Relaxed structures: SnGeO4

In SnGeO4, one O atom in 16 (next to 2 Ge and 1 Sn) was replaced by S, As or Se. All runs used one cell of 24 atoms, in which the atoms and the lattice relaxed.

S substituting for O (next to 2 Ge and 1 Sn) in SnGeO4 (Cmmm), 1 in 16, relaxed in r2SCAN:
24
Lattice="-4.5285 0 -4.5713 4.8509 0 -4.7475 4.6897 -6.1795 -0.0881" pbc="T T T"
O 1.297 -1.571 -8.445
O 3.469 -3.17 -7.947
Ge 2.629 -1.716 -7.093
Ge 2.571 -4.671 -7.034
O 1.739 -3.115 -6.185
O -2.965 -0.002 -6.083
S 1.708 -0.002 -5.982
O 4.038 -1.589 -5.795
O 3.842 -4.614 -5.651
O -0.848 -1.569 -5.563
Sn 4.904 -3.107 -4.802
Sn 0.214 -3.075 -4.714
Sn -0.076 -0.002 -4.472
O 1.136 -4.611 -3.785
O 5.695 -4.62 -3.711
O 1.005 -1.563 -3.623
O 3.308 -3.013 -3.288
O 3.318 -0.002 -3.246
O -1.464 -0.002 -3.12
Ge 2.468 -4.467 -2.434
Ge 2.41 -1.512 -2.374
O 1.578 -3.067 -1.526
O 3.877 -4.594 -1.136
Sn -0.006 -0.002 -0.023

S substituting for O (next to 2 Ge and 1 Sn) in SnGeO4 (Cmmm), 1 in 16, relaxed in PBEsol:
24
Lattice="-4.5648 0 -4.5776 4.8698 0 -4.7342 4.7173 -6.2001 -0.0783" pbc="T T T"
O 1.25 -1.565 -8.405
O 3.448 -3.178 -7.959
O -1.232 -0.002 -7.807
Ge 2.62 -1.717 -7.088
Ge 2.565 -4.684 -7.029
O 1.749 -3.129 -6.165
O -2.982 -0.002 -6.071
S 1.819 -0.002 -5.859
O 4.082 -1.6 -5.814
O 3.873 -4.625 -5.664
O -0.844 -1.578 -5.585
Sn 4.922 -3.116 -4.784
Sn 0.205 -3.087 -4.705
Sn -0.104 -0.002 -4.498
O 1.098 -4.638 -3.75
O 5.702 -4.64 -3.692
O 0.984 -1.563 -3.614
O 3.296 -3.026 -3.303
O -1.507 -0.002 -3.144
Ge 2.468 -4.486 -2.432
Ge 2.413 -1.519 -2.373
O 1.596 -3.074 -1.509
O 3.93 -4.603 -1.158
Sn -0.019 -0.002 -0.035

As substituting for O (next to 2 Ge and 1 Sn) in SnGeO4 (Cmmm), 1 in 16, spin-polarized, relaxed in r2SCAN:
{"group": "Imm2", "cell": {"a": 6.478, "b": 12.457, "c": 6.874}, "sites": [["As", "2b", 0, 0.5, 0.2964], ["Ge", "4d", 0, 0.1216, 0.4991], ["Ge", "4d", 0, 0.356, 0.5097], ["O", "2a", 0, 0, 0.3233], ["O", "2a", 0, 0, 0.6846], ["O", "2b", 0, 0.5, 0.6687], ["O", "4d", 0, 0.2433, 0.6864], ["O", "4d", 0, 0.2435, 0.3236], ["O", "8e", 0.2016, 0.1278, 0.0158], ["O", "8e", 0.2091, 0.3724, 0.9863], ["Sn", "2a", 0, 0, 0.0094], ["Sn", "2b", 0, 0.5, 0.9453], ["Sn", "4d", 0, 0.2514, 0.0131]]}

As substituting for O (next to 2 Ge and 1 Sn) in SnGeO4 (Cmmm), 1 in 16, spin-polarized, relaxed in PBEsol:
{"group": "Imm2", "cell": {"a": 6.502, "b": 12.517, "c": 6.887}, "sites": [["As", "2b", 0, 0.5, 0.2955], ["Ge", "4d", 0, 0.1214, 0.5], ["Ge", "4d", 0, 0.3554, 0.5091], ["O", "2a", 0, 0, 0.324], ["O", "2a", 0, 0, 0.6853], ["O", "2b", 0, 0.5, 0.6654], ["O", "4d", 0, 0.2428, 0.3238], ["O", "4d", 0, 0.2432, 0.6867], ["O", "8e", 0.2015, 0.1277, 0.0148], ["O", "8e", 0.2083, 0.3728, 0.9882], ["Sn", "2a", 0, 0, 0.0089], ["Sn", "2b", 0, 0.5, 0.9427], ["Sn", "4d", 0, 0.2514, 0.0136]]}

Se substituting for O (next to 2 Ge and 1 Sn) in SnGeO4 (Cmmm), 1 in 16, relaxed in r2SCAN:
24
Lattice="-4.5571 0 -4.5748 4.9161 0 -4.7844 4.7366 -6.2004 -0.1048" pbc="T T T"
O 1.304 -1.572 -8.469
O 3.498 -3.196 -8.019
O -1.186 0 -7.808
Ge 2.674 -1.76 -7.157
Ge 2.604 -4.693 -7.074
O 1.79 -3.14 -6.213
O -2.962 0 -6.086
O 4.15 -1.611 -5.879
Se 1.867 0 -5.848
O 3.895 -4.614 -5.699
O -0.842 -1.586 -5.595
Sn 4.981 -3.12 -4.852
Sn 0.244 -3.08 -4.747
Sn -0.141 0 -4.492
O 1.124 -4.628 -3.789
O 5.723 -4.633 -3.725
O 0.987 -1.568 -3.62
O 3.318 -3.004 -3.339
O -1.516 0 -3.148
Ge 2.494 -4.441 -2.477
Ge 2.425 -1.508 -2.394
O 1.611 -3.06 -1.534
O 3.97 -4.589 -1.199
Sn -0.019 0 -0.042

Se substituting for O (next to 2 Ge and 1 Sn) in SnGeO4 (Cmmm), 1 in 16, relaxed in PBEsol:
24
Lattice="-4.5899 0 -4.5904 4.9262 0 -4.7756 4.758 -6.2236 -0.0926" pbc="T T T"
O 1.265 -1.573 -8.451
O 3.482 -3.203 -8.03
O -1.208 0 -7.814
Ge 2.66 -1.764 -7.155
Ge 2.595 -4.708 -7.079
O 1.786 -3.158 -6.208
O -2.981 0 -6.091
O 4.168 -1.616 -5.882
Se 1.918 0 -5.782
O 3.913 -4.627 -5.713
O -0.845 -1.597 -5.621
Sn 4.987 -3.129 -4.837
Sn 0.229 -3.094 -4.744
Sn -0.172 0 -4.519
O 1.097 -4.65 -3.768
O 5.736 -4.657 -3.72
O 0.978 -1.567 -3.628
O 3.314 -3.02 -3.346
O -1.549 0 -3.162
Ge 2.491 -4.46 -2.472
Ge 2.427 -1.516 -2.396
O 1.618 -3.065 -1.525
O 4 -4.608 -1.199
Sn -0.015 0 -0.045
